Relaxed structures: TiSe2

In TiSe2, one Se atom in 18 was replaced by S, Sb or Bi. All runs used one cell of 27 atoms, in which the atoms and the lattice relaxed.

S substituting for Se in TiSe2 (P-3m1), 1 in 18, relaxed in r2SCAN+D3(BJ):
{"group": "R3m", "cell": {"a": 10.579, "c": 18.116}, "sites": [["S", "3a", 0, 0, 0.9637], ["Se", "3a", 0, 0, 0.3069], ["Se", "3a", 0, 0, 0.6401], ["Se", "9b", 0.2217, 0.4434, 0.4711], ["Se", "9b", 0.222, 0.4441, 0.8051], ["Se", "9b", 0.2222, 0.4443, 0.1388], ["Se", "18c", 0.0006, 0.3325, 0.9733], ["Ti", "9b", 0.1095, 0.2189, 0.8897], ["Ti", "9b", 0.1106, 0.5553, 0.2228], ["Ti", "9b", 0.111, 0.2219, 0.2225]]}

S substituting for Se in TiSe2 (P-3m1), 1 in 18, relaxed in PBE+D3(BJ):
{"group": "R3m", "cell": {"a": 10.427, "c": 17.544}, "sites": [["S", "3a", 0, 0, 0.9681], ["Se", "3a", 0, 0, 0.3113], ["Se", "3a", 0, 0, 0.6445], ["Se", "9b", 0.2218, 0.4436, 0.4666], ["Se", "9b", 0.222, 0.444, 0.8007], ["Se", "9b", 0.2222, 0.4444, 0.1342], ["Se", "18c", 0.0005, 0.3326, 0.9777], ["Ti", "9b", 0.1093, 0.2187, 0.8898], ["Ti", "9b", 0.1105, 0.5553, 0.2228], ["Ti", "9b", 0.111, 0.222, 0.2224]]}

Sb substituting for Se in TiSe2 (P-3m1), 1 in 18, relaxed in r2SCAN+D3(BJ):
{"group": "R3m", "cell": {"a": 10.622, "c": 18.01}, "sites": [["Sb", "3a", 0, 0, 0.9891], ["Se", "3a", 0, 0, 0.3063], ["Se", "3a", 0, 0, 0.6396], ["Se", "9b", 0.2181, 0.1091, 0.1368], ["Se", "9b", 0.2217, 0.1109, 0.8049], ["Se", "9b", 0.2221, 0.4441, 0.1372], ["Se", "18c", 0.0002, 0.3347, 0.3062], ["Ti", "9b", 0.1054, 0.5527, 0.5526], ["Ti", "9b", 0.1102, 0.5551, 0.8897], ["Ti", "9b", 0.1103, 0.2206, 0.5547]]}

Sb substituting for Se in TiSe2 (P-3m1), 1 in 18, relaxed in PBE+D3(BJ):
{"group": "R3m", "cell": {"a": 10.444, "c": 17.657}, "sites": [["Sb", "3a", 0, 0, 0.9926], ["Se", "3a", 0, 0, 0.3104], ["Se", "3a", 0, 0, 0.6433], ["Se", "9b", 0.2178, 0.1089, 0.1331], ["Se", "9b", 0.2217, 0.1109, 0.8008], ["Se", "9b", 0.2219, 0.4439, 0.1337], ["Se", "18c", 0.0017, 0.3339, 0.6434], ["Ti", "9b", 0.1045, 0.5522, 0.552], ["Ti", "9b", 0.1103, 0.5552, 0.8902], ["Ti", "9b", 0.1104, 0.2208, 0.5546]]}

Bi substituting for Se in TiSe2 (P-3m1), 1 in 18, relaxed in r2SCAN+D3(BJ):
{"group": "R3m", "cell": {"a": 10.601, "c": 18.328}, "sites": [["Bi", "3a", 0, 0, 0.994], ["Se", "3a", 0, 0, 0.3059], ["Se", "3a", 0, 0, 0.6384], ["Se", "9b", 0.2171, 0.1086, 0.1385], ["Se", "9b", 0.2218, 0.4435, 0.1385], ["Se", "9b", 0.2219, 0.111, 0.805], ["Se", "18c", 0.0038, 0.3354, 0.6385], ["Ti", "9b", 0.1029, 0.5514, 0.5496], ["Ti", "9b", 0.1099, 0.5549, 0.8908], ["Ti", "9b", 0.11, 0.2201, 0.5545]]}

Bi substituting for Se in TiSe2 (P-3m1), 1 in 18, relaxed in PBE+D3(BJ):
{"group": "R3m", "cell": {"a": 10.44, "c": 17.914}, "sites": [["Bi", "3a", 0, 0, 0.9966], ["Se", "3a", 0, 0, 0.3101], ["Se", "3a", 0, 0, 0.6421], ["Se", "9b", 0.2173, 0.1086, 0.1347], ["Se", "9b", 0.2217, 0.1108, 0.8011], ["Se", "9b", 0.2217, 0.4434, 0.1346], ["Se", "18c", 0.0033, 0.3353, 0.6424], ["Ti", "9b", 0.102, 0.551, 0.5498], ["Ti", "9b", 0.11, 0.555, 0.891], ["Ti", "9b", 0.1101, 0.2202, 0.5543]]}

Bi substituting for Se in TiSe2 (P-3m1), 1 in 18, relaxed in r2SCAN+D3(BJ)-ATM:
{"group": "R3m", "cell": {"a": 10.616, "c": 18.511}, "sites": [["Bi", "3a", 0, 0, 0.9936], ["Se", "3a", 0, 0, 0.3051], ["Se", "3a", 0, 0, 0.6376], ["Se", "9b", 0.2171, 0.1086, 0.1394], ["Se", "9b", 0.2217, 0.4434, 0.1394], ["Se", "9b", 0.222, 0.111, 0.8056], ["Se", "18c", 0.0041, 0.3357, 0.6377], ["Ti", "9b", 0.1029, 0.5514, 0.5494], ["Ti", "9b", 0.1099, 0.5549, 0.8908], ["Ti", "9b", 0.11, 0.2201, 0.5546]]}
